Computed properties of ScAlSb2 (P3m1)

ScAlSb2 was built from InAlN2 (P3m1; itself made from InN by substitution) by replacing In by Sc, then replacing N by Sb.

Method
We optimised the atoms and lattice with plane-wave PBE in Quantum ESPRESSO, keeping the symmetry. We then ran the hybrid HSE06 (VASP) and r2SCAN (GPAW) on the result. For comparison we relaxed it with the machine-learned potential PET-OMat-S.

Computing times, on virtual CPUs of a shared server
Method | k-points | One run
PBE (Quantum ESPRESSO) | 7×7×4 | 4.3 min on 1 CPU
r2SCAN (GPAW) | 7×7×4 | not given
HSE06 (VASP) | 4×4×2 | not given
PET-OMat-S | n/a | under 1 s on 1 CPU
One run is the wall time to compute the 4-atom cell from scratch, at fixed geometry with those k-points, plus any analysis of its bands, orbitals and charges, which differs between methods.

Structure
data_ScAlSb2
_symmetry_space_group_name_H-M 'P3m1'
_symmetry_Int_Tables_number 156
_cell_length_a 4.489
_cell_length_b 4.489
_cell_length_c 7.618
_cell_angle_alpha 90
_cell_angle_beta 90
_cell_angle_gamma 120
loop_
_atom_site_label
_atom_site_fract_x
_atom_site_fract_y
_atom_site_fract_z
Sb1 0 0 0.1403
Sb2 0.3333 0.6667 0.611
Al1 0 0 0.4945
Sc1 0.3333 0.6667 0.9941

Sc has 4 Sb at 2.82 to 2.92 Å; Al has 4 Sb at 2.70 to 2.74 Å.

Properties
Band gap (eV): PBE gives 0.97, HSE06 gives 1.62, r2SCAN gives 1.23
Formation energy (eV/atom): PBE gives −0.264, PET-OMat-S gives −0.248
Volume per atom (Å³): PBE gives 33.24, PET-OMat-S gives 33.15
Bulk modulus (GPa): PET-OMat-S gives 42
Harmonic-mean electron mass (m_e): PBE gives 0.863
Shear modulus (GPa): PET-OMat-S gives 9
Debye temperature from elasticity (K): PET-OMat-S gives 160

In PBE the gap is indirect; the valence edge is mainly Sb p; the conduction edge is mainly Sc d.

Stability
At 0 K, local-orbital LDA in the program CP2K finds no imaginary vibration at the zone centre.